Crystal record: Ba3Ru2MnO9 (P63/mmc)

The starting structure is that of Ba3CaRu2O9 (P-62c), with Ca replaced by Mn.

Method
VASP relaxed the atoms and the lattice in PBE+U, with PBE PAW potentials (O, Mn_pv, Ru_pv, Ba_sv_GW), a 520 eV cutoff, Gaussian smearing of 0.05 eV, U = 3.9 eV on Mn d and 5×5×2 k-points along the computed cell's own vectors. r2SCAN was run once at that geometry, with no U, from the same starting spins. The spins are collinear and spin–orbit coupling is left out, so no moment has an orbital part. An atom's moment is the part within a sphere round it, so the atoms' moments needn't add up to the cell's. In a test, such moments on V to Ni lay typically 0.2 to 0.4 μB from measured ordered moments. In a test, a search of spin orders like the one below ended with antiparallel spins for three in four known antiferromagnets, and with parallel ones for seven in eight ferromagnets.

Computing times, on virtual CPUs of a shared server
Method | k-points | Work | Runs | Total CPU time
PBE+U (VASP) | 5×5×2 | 1 cell of 30 atoms, relaxed | 11 | 9.8 h
r2SCAN (VASP) | 5×5×2 | 1 cell of 30 atoms, fixed geometry | 1 | 84 min
A total includes any relaxation, mostly from another method's geometry, and further runs for band edges, spin states, other properties or references, whose cells and meshes can differ.

The PBE+U formation energy is against the pure elements, each relaxed by the same method but with no U on Mn. It includes the fitted corrections of Wang et al. (2021) that the Materials Project uses: −0.687 eV for each O and −1.668 eV for each Mn. In a test on known compounds, such values lay typically 0.05 eV per atom from measured enthalpies, and over 0.18 in one case of ten. It doesn't show whether the crystal is stable against other compounds.

Structure
The crystal is hexagonal (P63/mmc). Its 30-atom cell in fractional coordinates:
a, b, c = 5.848, 5.848, 14.361 Å; α, β, γ = 90°, 90°, 120°
O 0.5138 0.0276 0.25
O 0.5138 0.4862 0.25
O 0.9724 0.4862 0.25
O 0.4862 0.9724 0.75
O 0.4862 0.5138 0.75
O 0.0276 0.5138 0.75
O 0.1731 0.3461 0.9139
O 0.1731 0.8269 0.5861
O 0.6539 0.8269 0.5861
O 0.6539 0.8269 0.9139
O 0.1731 0.8269 0.9139
O 0.8269 0.6539 0.0861
O 0.8269 0.1731 0.0861
O 0.3461 0.1731 0.0861
O 0.1731 0.3461 0.5861
O 0.3461 0.1731 0.4139
O 0.8269 0.6539 0.4139
O 0.8269 0.1731 0.4139
Mn 0 0 0
Mn 0 0 0.5
Ru 0.3333 0.6667 0.8425
Ru 0.3333 0.6667 0.6575
Ru 0.6667 0.3333 0.1575
Ru 0.6667 0.3333 0.3425
Ba 0 0 0.25
Ba 0 0 0.75
Ba 0.3333 0.6667 0.0898
Ba 0.3333 0.6667 0.4102
Ba 0.6667 0.3333 0.9102
Ba 0.6667 0.3333 0.5898

Spin moments in μB, in the same order of atoms:
PBE+U: 0.00 0.00 0.00 0.00 0.00 0.00 −0.17 0.17 0.17 −0.17 −0.17 −0.17 −0.17 −0.17 0.17 0.17 0.17 0.17 4.48 −4.48 −1.61 1.61 −1.61 1.61 0.00 0.00 −0.01 0.01 −0.01 0.01
r2SCAN: 0.00 0.00 0.00 0.00 0.00 0.00 −0.17 0.17 0.17 −0.17 −0.17 −0.17 −0.17 −0.17 0.17 0.17 0.17 0.17 4.32 −4.32 −1.77 1.77 −1.77 1.77 0.00 0.00 −0.01 0.01 −0.01 0.01

Results
Property | Method and value
Net spin moment of the 30-atom cell | PBE+U gives 0.00 μB, r2SCAN gives 0.00 μB
Formation energy | PBE+U gives −2.377 eV/atom
Volume | PBE+U gives 14.18 Å³ per atom

In PBE+U the state given has antiparallel spins that cancel, and a gap at the computed k-points. Its spins started with sizes of 5 μB on Mn and 2 μB on Ru. The crystal was first relaxed from a start with parallel spins, and two other patterns of signs were then tried at that geometry. The lower lay 73 meV per atom of Mn or Ru below the first state, so it was relaxed in its turn and is the one given. The first had parallel spins, with a net moment of 18.00 μB for this cell. An order that wasn't tried may lie lower. The relaxation kept the symmetry of the atoms and their starting spins. Any distortions of under 0.02 Å were then averaged out. The crystal started in the space group P-62c and ended in P63/mmc. That change may belong to this one state at 0 K, and need not be seen in a sample.